Relaxed structures: Ru2FeSn

In Ru2FeSn, every Fe atom was replaced by Ti, Mn or Hf. Each began in the structure of Ru2FeSn, and the atoms and the lattice relaxed within its symmetry.

Ru2FeSn (Fm-3m), spin-polarized, relaxed in AM05 (SIESTA):
{"group": "Fm-3m", "cell": {"a": 6.161}, "sites": [["Fe", "4a", 0, 0, 0], ["Ru", "8c", 0.25, 0.25, 0.25], ["Sn", "4b", 0, 0, 0.5]]}

Ru2TiSn (Fm-3m), relaxed in PBEsol (VASP):
{"group": "Fm-3m", "cell": {"a": 6.222}, "sites": [["Ru", "8c", 0.25, 0.25, 0.25], ["Sn", "4b", 0, 0, 0.5], ["Ti", "4a", 0, 0, 0]]}

Ru2MnSn (Fm-3m), spin-polarized, not the ground state, relaxed in PBEsol (VASP):
{"group": "Fm-3m", "cell": {"a": 6.151}, "sites": [["Mn", "4a", 0, 0, 0], ["Ru", "8c", 0.25, 0.25, 0.25], ["Sn", "4b", 0, 0, 0.5]]}

Ru2MnSn (Fm-3m), spin-polarized, not the ground state, relaxed in LDA (GPAW):
{"group": "Fm-3m", "cell": {"a": 6.094}, "sites": [["Mn", "4a", 0, 0, 0], ["Ru", "8c", 0.25, 0.25, 0.25], ["Sn", "4b", 0, 0, 0.5]]}

Ru2HfSn (Fm-3m), relaxed in PBEsol (VASP):
{"group": "Fm-3m", "cell": {"a": 6.366}, "sites": [["Hf", "4a", 0, 0, 0], ["Ru", "8c", 0.25, 0.25, 0.25], ["Sn", "4b", 0, 0, 0.5]]}

Ru2HfSn (Fm-3m), relaxed in AM05 (SIESTA):
{"group": "Fm-3m", "cell": {"a": 6.378}, "sites": [["Hf", "4a", 0, 0, 0], ["Ru", "8c", 0.25, 0.25, 0.25], ["Sn", "4b", 0, 0, 0.5]]}

Ru2TiSn (Fm-3m), held on the lattice of Ru2FeSn, relaxed in PBEsol (VASP):
{"group": "Fm-3m", "cell": {"a": 6.149}, "sites": [["Ru", "8c", 0.25, 0.25, 0.25], ["Sn", "4b", 0, 0, 0.5], ["Ti", "4a", 0, 0, 0]]}

Ru2TiSn (Fm-3m), held on the lattice of Ru2FeSn, relaxed in LDA (GPAW):
{"group": "Fm-3m", "cell": {"a": 6.087}, "sites": [["Ru", "8c", 0.25, 0.25, 0.25], ["Sn", "4b", 0, 0, 0.5], ["Ti", "4a", 0, 0, 0]]}

Ru2TiSn (Fm-3m), held on the lattice of Ru2FeSn, relaxed in r2SCAN (VASP):
{"group": "Fm-3m", "cell": {"a": 6.185}, "sites": [["Ru", "8c", 0.25, 0.25, 0.25], ["Sn", "4b", 0, 0, 0.5], ["Ti", "4a", 0, 0, 0]]}
